Relaxed structures: Sr3LaPd4

In Sr3LaPd4, one Pd atom in 16 (8-fold site) was replaced by Ag or Au. All runs used one cell of 32 atoms, in which the atoms and the lattice relaxed.

Sr3LaPd4 (P4/mmm), relaxed in r2SCAN:
{"group": "P4/mmm", "cell": {"a": 3.696, "c": 14.873}, "sites": [["La", "1b", 0, 0, 0.5], ["Pd", "2h", 0.5, 0.5, 0.1246], ["Pd", "2h", 0.5, 0.5, 0.3915], ["Sr", "1a", 0, 0, 0], ["Sr", "2g", 0, 0, 0.2479]]}

Sr3LaPd4 (P4/mmm), relaxed in PBEsol:
{"group": "P4/mmm", "cell": {"a": 3.645, "c": 14.676}, "sites": [["La", "1b", 0, 0, 0.5], ["Pd", "2h", 0.5, 0.5, 0.1247], ["Pd", "2h", 0.5, 0.5, 0.3917], ["Sr", "1a", 0, 0, 0], ["Sr", "2g", 0, 0, 0.2481]]}

Ag substituting for Pd (8-fold site) in Sr3LaPd4 (P4/mmm), 1 in 16, relaxed in r2SCAN:
{"group": "I4mm", "cell": {"a": 7.398, "c": 29.936}, "sites": [["Ag", "2a", 0, 0, 0.311], ["La", "8c", 0.2494, 0.2494, 0.5004], ["Pd", "2a", 0, 0, 0.0535], ["Pd", "2a", 0, 0, 0.1896], ["Pd", "2a", 0, 0, 0.4459], ["Pd", "2a", 0, 0, 0.5543], ["Pd", "2a", 0, 0, 0.6854], ["Pd", "2a", 0, 0, 0.813], ["Pd", "2a", 0, 0, 0.9472], ["Pd", "4b", 0, 0.5, 0.0542], ["Pd", "4b", 0, 0.5, 0.187], ["Pd", "4b", 0, 0.5, 0.3124], ["Pd", "4b", 0, 0.5, 0.4465], ["Sr", "8c", 0.2451, 0.2451, 0.7484], ["Sr", "8c", 0.2459, 0.2459, 0.8759], ["Sr", "8c", 0.2491, 0.2491, 0.1252]]}

Ag substituting for Pd (8-fold site) in Sr3LaPd4 (P4/mmm), 1 in 16, relaxed in PBEsol:
{"group": "I4mm", "cell": {"a": 7.291, "c": 29.562}, "sites": [["Ag", "2a", 0, 0, 0.3111], ["La", "8c", 0.2494, 0.2494, 0.5004], ["Pd", "2a", 0, 0, 0.0534], ["Pd", "2a", 0, 0, 0.1894], ["Pd", "2a", 0, 0, 0.4461], ["Pd", "2a", 0, 0, 0.5543], ["Pd", "2a", 0, 0, 0.6854], ["Pd", "2a", 0, 0, 0.8131], ["Pd", "2a", 0, 0, 0.9473], ["Pd", "4b", 0, 0.5, 0.054], ["Pd", "4b", 0, 0.5, 0.187], ["Pd", "4b", 0, 0.5, 0.3124], ["Pd", "4b", 0, 0.5, 0.4466], ["Sr", "8c", 0.2452, 0.2452, 0.7485], ["Sr", "8c", 0.246, 0.246, 0.8759], ["Sr", "8c", 0.249, 0.249, 0.1252]]}

Au substituting for Pd (8-fold site) in Sr3LaPd4 (P4/mmm), 1 in 16, relaxed in r2SCAN:
{"group": "I4mm", "cell": {"a": 7.39, "c": 29.903}, "sites": [["Au", "2a", 0, 0, 0.312], ["La", "8c", 0.25, 0.25, 0.5003], ["Pd", "2a", 0, 0, 0.0541], ["Pd", "2a", 0, 0, 0.1879], ["Pd", "2a", 0, 0, 0.4465], ["Pd", "2a", 0, 0, 0.5538], ["Pd", "2a", 0, 0, 0.6866], ["Pd", "2a", 0, 0, 0.8127], ["Pd", "2a", 0, 0, 0.9464], ["Pd", "4b", 0, 0.5, 0.0542], ["Pd", "4b", 0, 0.5, 0.1875], ["Pd", "4b", 0, 0.5, 0.3123], ["Pd", "4b", 0, 0.5, 0.4461], ["Sr", "8c", 0.2472, 0.2472, 0.7489], ["Sr", "8c", 0.2474, 0.2474, 0.8754], ["Sr", "8c", 0.2498, 0.2498, 0.1254]]}

Au substituting for Pd (8-fold site) in Sr3LaPd4 (P4/mmm), 1 in 16, relaxed in PBEsol:
{"group": "I4mm", "cell": {"a": 7.285, "c": 29.528}, "sites": [["Au", "2a", 0, 0, 0.3119], ["La", "8c", 0.25, 0.25, 0.5003], ["Pd", "2a", 0, 0, 0.054], ["Pd", "2a", 0, 0, 0.1879], ["Pd", "2a", 0, 0, 0.4466], ["Pd", "2a", 0, 0, 0.5538], ["Pd", "2a", 0, 0, 0.6865], ["Pd", "2a", 0, 0, 0.8128], ["Pd", "2a", 0, 0, 0.9465], ["Pd", "4b", 0, 0.5, 0.054], ["Pd", "4b", 0, 0.5, 0.1874], ["Pd", "4b", 0, 0.5, 0.3124], ["Pd", "4b", 0, 0.5, 0.4462], ["Sr", "8c", 0.2472, 0.2472, 0.7489], ["Sr", "8c", 0.2475, 0.2475, 0.8755], ["Sr", "8c", 0.2497, 0.2497, 0.1253]]}
